Relaxed structures: In3Al2P4As

Films of In3Al2P4As with (11-20) faces were cut to different thicknesses. Each has the bulk's composition, and bare surfaces. Indices refer to the conventional cell of the ordered crystal (R3m). The in-plane lattice was held at the bulk's, and all atoms relaxed.

The (11-20) surface of In3Al2P4As (R3m), 4.0 Å film, relaxed in LDA (VASP):
20
Lattice="16.681 0 0 -0.9783 6.928 0 0 0 15.02" pbc="T T F"
As 10.968 0.158 6.043
P 4.163 1.586 6.242
P 14.012 3.08 6.234
P 6.894 4.229 6.442
P 0.066 5.725 6.448
In 13.192 0.906 7.147
Al 6.167 2.172 7.249
Al 16.024 3.658 7.229
In 9.133 4.968 7.263
In 2.31 6.424 7.263
Al 16.513 0.194 7.791
In 9.622 1.504 7.757
In 2.799 2.96 7.757
Al 5.677 5.636 7.771
In 12.703 4.37 7.873
P 7.383 0.765 8.578
P 0.555 2.261 8.572
P 3.673 5.05 8.778
P 13.523 6.544 8.786
As 10.479 3.622 8.977

The (11-20) surface of In3Al2P4As (R3m), 6.1 Å film, relaxed in LDA (VASP):
30
Lattice="16.681 0 0 -0.9783 6.928 0 0 0 17.0399" pbc="T T F"
As 10.735 0.425 6.091
P 3.999 1.782 6.243
P 13.959 3.194 6.226
P 6.686 4.407 6.437
P -0.094 5.854 6.435
In 13.203 0.878 6.766
In 9.095 4.959 6.777
In 2.305 6.403 6.827
Al 6.157 2.201 6.971
Al 16.104 3.636 6.962
P 7.317 0.818 8.52
In 9.882 1.128 8.52
P 0.566 2.253 8.52
In 3.107 2.614 8.52
As 10.521 3.653 8.52
In 13.126 4.012 8.52
P 3.631 5.081 8.52
Al 5.981 5.329 8.52
P 13.508 6.514 8.52
Al -0.812 6.772 8.52
Al 6.157 2.201 10.069
Al 16.104 3.636 10.078
In 2.305 6.403 10.213
In 13.203 0.878 10.274
In 9.095 4.959 10.263
P 6.686 4.407 10.603
P -0.094 5.854 10.605
P 3.999 1.782 10.797
P 13.959 3.194 10.814
As 10.735 0.425 10.949

The (11-20) surface of In3Al2P4As (R3m), 8.1 Å film, relaxed in LDA (VASP):
40
Lattice="16.681 0 0 -0.9783 6.928 0 0 0 19.0599" pbc="T T F"
As 10.78 0.401 5.967
P 4.002 1.772 6.208
P 13.948 3.203 6.192
P 6.66 4.414 6.486
P -0.061 5.848 6.485
In 13.175 0.924 6.856
In 9.047 5.034 6.871
In 2.307 6.449 6.977
Al 6.095 2.234 7.096
Al 16.035 3.67 7.083
In 9.81 1.225 8.272
In 3.007 2.685 8.355
In 12.991 4.099 8.358
Al 5.941 5.4 8.49
Al -0.849 6.837 8.462
P 7.297 0.863 8.571
P 0.501 2.3 8.592
As 10.422 3.717 8.584
P 3.604 5.112 8.618
P 13.489 6.558 8.56
P 4.093 1.648 10.442
As 10.911 0.253 10.475
P 13.978 3.094 10.5
P 6.808 4.327 10.489
P 0.012 5.764 10.468
Al 6.43 1.936 10.57
Al -0.36 3.373 10.597
In 13.48 0.635 10.702
In 2.518 6.149 10.704
In 9.32 4.689 10.788
Al 16.524 0.206 11.977
Al 5.606 5.698 11.964
In 2.796 2.985 12.083
In 9.536 1.57 12.189
In 12.686 4.388 12.204
P 7.149 0.95 12.574
P 0.428 2.384 12.575
P 3.513 5.236 12.852
P 13.459 6.667 12.868
As 10.291 3.865 13.093
